Relaxed structures: AlB3P2As2

In AlB3P2As2, one P atom in 8 (site 1 of 2) was replaced by S or Se. All runs used one cell of 32 atoms, in which the atoms and the lattice relaxed.

AlB3P2As2 (P3m1), relaxed in PBEsol (VASP):
{"group": "P3m1", "cell": {"a": 3.372, "c": 11.695}, "sites": [["Al", "1a", 0, 0, 0.2584], ["As", "1a", 0, 0, 0.4685], ["As", "1c", "2/3", "1/3", 0.1504], ["B", "1a", 0, 0, 0.7515], ["B", "1c", "2/3", "1/3", 0.5294], ["B", "1c", "2/3", "1/3", 0.9725], ["P", "1a", 0, 0, 0.9213], ["P", "1c", "2/3", "1/3", 0.6979]]}

S substituting for P (site 1 of 2) in AlB3P2As2 (P3m1), 1 in 8, relaxed in r2SCAN (VASP):
{"group": "P3m1", "cell": {"a": 6.85, "c": 11.598}, "sites": [["Al", "1a", 0, 0, 0.2516], ["Al", "3d", 0.0002, 0.5001, 0.255], ["As", "1a", 0, 0, 0.4649], ["As", "1b", "1/3", "2/3", 0.1553], ["As", "3d", 0.0001, 0.5001, 0.4665], ["As", "3d", 0.3354, 0.1677, 0.1532], ["B", "1a", 0, 0, 0.7516], ["B", "1b", "1/3", "2/3", 0.5277], ["B", "1b", "1/3", "2/3", 0.9767], ["B", "3d", 0.3326, 0.1663, 0.5273], ["B", "3d", 0.3545, 0.1772, 0.9768], ["B", "3d", 0.5006, 0.0011, 0.7518], ["P", "1b", "1/3", "2/3", 0.698], ["P", "3d", 0.3333, 0.1666, 0.6981], ["P", "3d", 0.5009, 0.0018, 0.9223], ["S", "1a", 0, 0, 0.9209]]}

S substituting for P (site 1 of 2) in AlB3P2As2 (P3m1), 1 in 8, relaxed in PBEsol (VASP):
{"group": "P3m1", "cell": {"a": 6.766, "c": 11.659}, "sites": [["Al", "1a", 0, 0, 0.2565], ["Al", "3d", 0.5015, 0.0029, 0.2588], ["As", "1a", 0, 0, 0.4682], ["As", "1b", "1/3", "2/3", 0.1524], ["As", "3d", 0.0001, 0.5001, 0.4692], ["As", "3d", 0.3342, 0.1671, 0.1487], ["B", "1a", 0, 0, 0.7513], ["B", "1b", "1/3", "2/3", 0.5298], ["B", "1b", "1/3", "2/3", 0.9739], ["B", "3d", 0.3327, 0.1664, 0.5298], ["B", "3d", 0.3487, 0.1743, 0.9728], ["B", "3d", 0.5001, 0.0003, 0.7513], ["P", "1b", "1/3", "2/3", 0.6985], ["P", "3d", 0.3337, 0.1668, 0.6991], ["P", "3d", 0.5, 0, 0.9205], ["S", "1a", 0, 0, 0.9189]]}

Se substituting for P (site 1 of 2) in AlB3P2As2 (P3m1), 1 in 8, relaxed in r2SCAN (VASP):
{"group": "P3m1", "cell": {"a": 6.877, "c": 11.628}, "sites": [["Al", "1a", 0, 0, 0.2503], ["Al", "3d", 0.0026, 0.5013, 0.2556], ["As", "1a", 0, 0, 0.4639], ["As", "1b", "1/3", "2/3", 0.1546], ["As", "3d", 0.0008, 0.5004, 0.4663], ["As", "3d", 0.3377, 0.1689, 0.1555], ["B", "1a", 0, 0, 0.7444], ["B", "1b", "1/3", "2/3", 0.5284], ["B", "1b", "1/3", "2/3", 0.9764], ["B", "3d", 0.3332, 0.1666, 0.526], ["B", "3d", 0.362, 0.181, 0.9791], ["B", "3d", 0.5007, 0.0014, 0.7517], ["P", "1b", "1/3", "2/3", 0.6987], ["P", "3d", 0.3339, 0.167, 0.6964], ["P", "3d", 0.5015, 0.003, 0.9226], ["Se", "1a", 0, 0, 0.9238]]}

Se substituting for P (site 1 of 2) in AlB3P2As2 (P3m1), 1 in 8, relaxed in PBEsol (VASP):
{"group": "P3m1", "cell": {"a": 6.802, "c": 11.679}, "sites": [["Al", "1a", 0, 0, 0.2546], ["Al", "3d", 0.004, 0.502, 0.2592], ["As", "1a", 0, 0, 0.4668], ["As", "1b", "1/3", "2/3", 0.1495], ["As", "3d", 0.0009, 0.5004, 0.4689], ["As", "3d", 0.3381, 0.169, 0.1522], ["B", "1a", 0, 0, 0.7441], ["B", "1b", "1/3", "2/3", 0.5304], ["B", "1b", "1/3", "2/3", 0.9722], ["B", "3d", 0.3332, 0.1666, 0.5281], ["B", "3d", 0.3593, 0.1796, 0.9763], ["B", "3d", 0.5006, 0.0012, 0.7511], ["P", "1b", "1/3", "2/3", 0.6993], ["P", "3d", 0.3343, 0.1672, 0.6971], ["P", "3d", 0.5009, 0.0017, 0.9207], ["Se", "1a", 0, 0, 0.9224]]}
